Relaxed structures: InP

One point defect at a time was put into InP: P vacancy; In vacancy. The perfect cell has 36 atoms. Its lattice was held, and the atoms relaxed.

A neutral P vacancy in InP (P63mc), 36-atom cell, spin-polarized, relaxed in PBE (GPAW):
{"group": "R3m", "cell": {"a": 12.594, "c": 20.664}, "sites": [["In", "3a", 0, 0, 0.2822], ["In", "3a", 0, 0, 0.6111], ["In", "3a", 0, 0, 0.9285], ["In", "9b", 0.0961, 0.1922, 0.1092], ["In", "9b", 0.1091, 0.5545, 0.4424], ["In", "9b", 0.1098, 0.5549, 0.1119], ["In", "18c", 0.0026, 0.3339, 0.2792], ["P", "3a", 0, 0, 0.4059], ["P", "3a", 0, 0, 0.7366], ["P", "9b", 0.1069, 0.5534, 0.5695], ["P", "9b", 0.1095, 0.219, 0.2359], ["P", "9b", 0.1108, 0.5554, 0.2367], ["P", "18c", 0.0025, 0.3291, 0.0707]]}
